Relaxed structures: TaNbAl6

Films of TaNbAl6 with (010) faces were cut to different thicknesses. Each has the bulk's composition, and bare surfaces. Indices refer to the conventional cell of the ordered crystal (C2/m). On the tetragonal axes of the simpler crystal in which Nb and Ta aren't told apart, (010) is of the type {100}. The in-plane lattice was held at the bulk's, and all atoms relaxed.

The (010) surface of TaNbAl6 (C2/m), 3.9 Å film, relaxed in PBE (GPAW):
16
Lattice="7.7132 0 0 -3.8566 8.6031 0 0 0 14.9282" pbc="T T F"
Al 3.808 2.17 6.443
Al 0.049 6.433 6.443
Al 1.922 0.124 6.566
Al 0.044 2.22 6.605
Nb -1.928 4.302 6.558
Ta 1.928 4.302 6.558
Al 3.812 6.383 6.605
Al 1.935 8.479 6.566
Al 5.74 2.082 8.323
Al -1.884 6.521 8.323
Nb 0 0 8.37
Ta 3.857 0 8.37
Al 3.863 4.178 8.363
Al -0.006 4.425 8.363
Al 1.977 2.131 8.485
Al 1.88 6.472 8.485

The (010) surface of TaNbAl6 (C2/m), 5.8 Å film, relaxed in PBE (GPAW):
24
Lattice="7.7132 0 0 -3.8566 8.6031 0 0 0 16.8564" pbc="T T F"
Al 5.791 0.067 6.533
Al 0.018 2.238 6.476
Al 3.838 2.23 6.48
Nb -1.928 4.302 6.546
Al 0.019 6.373 6.48
Al 3.838 6.365 6.476
Al -1.935 8.537 6.533
Ta 1.928 4.302 6.569
Nb 0 0 8.428
Ta 3.857 0 8.428
Al 1.926 2.143 8.428
Al 5.787 2.174 8.428
Al -0.017 4.301 8.428
Al 3.874 4.302 8.428
Al -1.931 6.429 8.428
Al 1.931 6.46 8.428
Al 5.791 0.067 10.324
Nb -1.928 4.302 10.31
Ta 1.928 4.302 10.287
Al -1.935 8.537 10.324
Al 0.018 2.238 10.38
Al 3.838 2.23 10.376
Al 0.019 6.373 10.376
Al 3.838 6.365 10.38

The (010) surface of TaNbAl6 (C2/m), 7.7 Å film, relaxed in PBE (GPAW):
32
Lattice="7.7132 0 0 -3.8566 8.6031 0 0 0 18.7846" pbc="T T F"
Al 5.792 0.027 6.474
Al 0.016 2.22 6.481
Al 3.841 2.214 6.486
Al 0.016 6.389 6.486
Al 3.841 6.383 6.481
Al -1.935 8.576 6.474
Nb -1.928 4.302 6.598
Ta 1.928 4.302 6.62
Nb 0 0 8.41
Ta 3.857 0 8.399
Al 1.926 2.137 8.405
Al 5.787 2.139 8.392
Al -1.93 6.464 8.392
Al 1.931 6.466 8.405
Al -0.012 4.301 8.464
Al 3.869 4.302 8.464
Al 1.916 0 10.32
Al 5.797 0 10.32
Al -0.002 2.162 10.393
Al 3.859 2.165 10.38
Nb -1.928 4.302 10.374
Ta 1.928 4.302 10.386
Al -0.002 6.438 10.38
Al 3.859 6.441 10.393
Nb 0 0 12.187
Ta 3.857 0 12.165
Al 1.944 2.087 12.298
Al 5.769 2.082 12.303
Al -0.007 4.274 12.311
Al 3.864 4.329 12.311
Al -1.913 6.521 12.303
Al 1.913 6.516 12.298

The (010) surface of TaNbAl6 (C2/m), 9.6 Å film, relaxed in PBE (GPAW):
40
Lattice="7.7132 0 0 -3.8566 8.6031 0 0 0 20.7128" pbc="T T F"
Al 5.791 0.027 6.514
Al 0.016 2.224 6.477
Al 3.841 2.22 6.48
Al 0.016 6.383 6.48
Al 3.841 6.379 6.477
Al -1.934 8.576 6.514
Nb -1.928 4.302 6.582
Ta 1.928 4.302 6.602
Nb 0 0 8.441
Ta 3.857 0 8.432
Al 1.928 2.151 8.401
Al 5.785 2.154 8.389
Al -0.011 4.299 8.429
Al 3.868 4.304 8.429
Al -1.928 6.449 8.389
Al 1.929 6.453 8.401
Al 5.791 0.001 10.356
Al -0.001 2.166 10.356
Al 3.857 2.162 10.356
Nb -1.928 4.302 10.356
Ta 1.928 4.302 10.356
Al -0.001 6.441 10.356
Al 3.857 6.437 10.356
Al -1.935 8.602 10.356
Nb 0 0 12.272
Ta 3.857 0 12.281
Al 1.928 2.151 12.312
Al 5.785 2.154 12.324
Al -0.011 4.299 12.284
Al 3.868 4.304 12.284
Al -1.928 6.449 12.324
Al 1.929 6.453 12.312
Nb -1.928 4.302 14.131
Ta 1.928 4.302 14.111
Al 5.791 0.027 14.199
Al 0.016 2.224 14.235
Al 3.841 2.22 14.232
Al 0.016 6.383 14.232
Al 3.841 6.379 14.235
Al -1.934 8.576 14.199
